Crystal record: TiNb2Sb (P42/mmc)

TiNb2Sb was derived from TiNb2Sn (P42/mmc) by replacing Sn by Sb.

How was it computed?
Our DFT code relaxed the cell in r2SCAN, with our DFT code's soft PAW datasets, plane waves to 500 eV, Gaussian smearing of 0.1 eV. A copy was also relaxed with the hybrid HSE06 (our DFT code), PBEsol (our DFT code) and the machine-learned potential MACE-MPA-0.

Computing times, on virtual CPUs of a shared AMD EPYC server
Method | k-points | One run
r2SCAN (our DFT code) | 7×7×7 | 36 s on 1 CPU
r2SCAN (GPAW) | 7×7×7 | not given
PBEsol (our DFT code) | 7×7×7 | 23 s on 1 CPU
r2SCAN+D3(BJ)-ATM+SOC (our DFT code) | 7×7×7 | 86 s on 1 CPU
HSE06 (our DFT code) | 6×6×6 | 65 s on 4 CPUs
HSEsol (our DFT code) | 6×6×6 | 63 s on 4 CPUs
MACE-MPA-0 | n/a | under 1 s on 1 CPU
PBEsol+DMFT (w2dynamics) | 6×6×6 | not given
One run is the wall time to compute the 8-atom cell from scratch, at fixed geometry with those k-points, plus any analysis of its bands, orbitals and charges, which differs between methods. DMFT's k-points and times are for primitive cells, which can have fewer atoms, and one run covers its bands and all the iterations of its loop.

HSE06 tends to make a metal's bands too wide and its moments too large, so a GGA is often nearer to measurement. The density of states is a broadened average over interpolated bands, and can be 20% or more from the value at the Fermi level itself.

Where are the atoms?
The crystal is tetragonal (P42/mmc). Its primitive cell in fractional coordinates:
a, b, c = 5.256, 5.256, 5.261 Å; α, β, γ = 90°, 90°, 90°
Ti 0 0 0.25
Ti 0 0 0.75
Nb 0.246 0.5 0.5
Nb 0.754 0.5 0.5
Nb 0.5 0.246 0
Nb 0.5 0.754 0
Sb 0 0.5 0
Sb 0.5 0 0.5

What does the calculation predict?
Formation energy (eV/atom): r2SCAN gives −0.367, HSE06 gives −0.410, PBEsol gives −0.354, MACE-MPA-0 gives −0.335
Volume per atom (Å³): r2SCAN gives 18.17, HSE06 gives 17.91, PBEsol gives 17.70, MACE-MPA-0 gives 18.46
Bulk modulus (GPa): PBEsol gives 167, MACE-MPA-0 gives 173
Density of states at E_F (states/eV per atom): r2SCAN gives 1.18, HSE06 gives 0.73, PBEsol gives 1.28

It has no band gap in r2SCAN, and the states at the Fermi level are mainly Nb d and Ti d. It has none in HSE06 or HSEsol either. Dynamical mean-field theory (PBEsol+DMFT in w2dynamics; U = 3 eV and J = 0.48 eV on Nb d; U = 3.7 eV and J = 0.57 eV on Ti d; a static U of 2 eV on Sb p) describes the paramagnet at 600 K. Such results depend on U and J, and some true Mott insulators stay metals. The paramagnet is a Fermi liquid. It has a mass enhancement of 1.2 and no large unscreened d moment.

What is known of its stability?
At 0 K, MACE-MPA-0 finds no imaginary vibration in a supercell of 64 atoms.